Relaxed structures: TiPtSi2

A uniaxial stress strained TiPtSi2 along [010]. Positive strain is tensile. Indices refer to the conventional cell of the ordered crystal (Pmma). The atoms and the rest of the lattice relaxed, so that the only stress is the imposed one.

TiPtSi2 (Pmmm), -1.2% uniaxial strain along [010], relaxed in PBEsol (VASP):
{"group": "Pmma", "cell": {"a": 6.988, "b": 3.798, "c": 4.202}, "sites": [["Pt", "2a", 0, 0, 0], ["Si", "2e", 0.25, 0, 0.5038], ["Si", "2f", 0.25, 0.5, 0.0021], ["Ti", "2d", 0, 0.5, 0.5]]}

TiPtSi2 (Pmmm), -2.4% uniaxial strain along [010], relaxed in PBEsol (VASP):
{"group": "Pmma", "cell": {"a": 7.007, "b": 3.752, "c": 4.249}, "sites": [["Pt", "2a", 0, 0, 0], ["Si", "2e", 0.25, 0, 0.5063], ["Si", "2f", 0.25, 0.5, 0.0033], ["Ti", "2d", 0, 0.5, 0.5]]}

TiPtSi2 (Pmmm), -3.6% uniaxial strain along [010], relaxed in PBEsol (VASP):
{"group": "Pmma", "cell": {"a": 7.034, "b": 3.706, "c": 4.287}, "sites": [["Pt", "2a", 0, 0, 0], ["Si", "2e", 0.25, 0, 0.5072], ["Si", "2f", 0.25, 0.5, 0.0038], ["Ti", "2d", 0, 0.5, 0.5]]}

TiPtSi2 (Pmmm), -3.6% uniaxial strain along [010], other dimensions held, relaxed in PBEsol (VASP):
{"group": "Pmma", "cell": {"a": 6.968, "b": 3.706, "c": 4.159}, "sites": [["Pt", "2a", 0, 0, 0], ["Si", "2e", 0.25, 0, 0.5004], ["Si", "2f", 0.25, 0.5, 0.0004], ["Ti", "2d", 0, 0.5, 0.5]]}
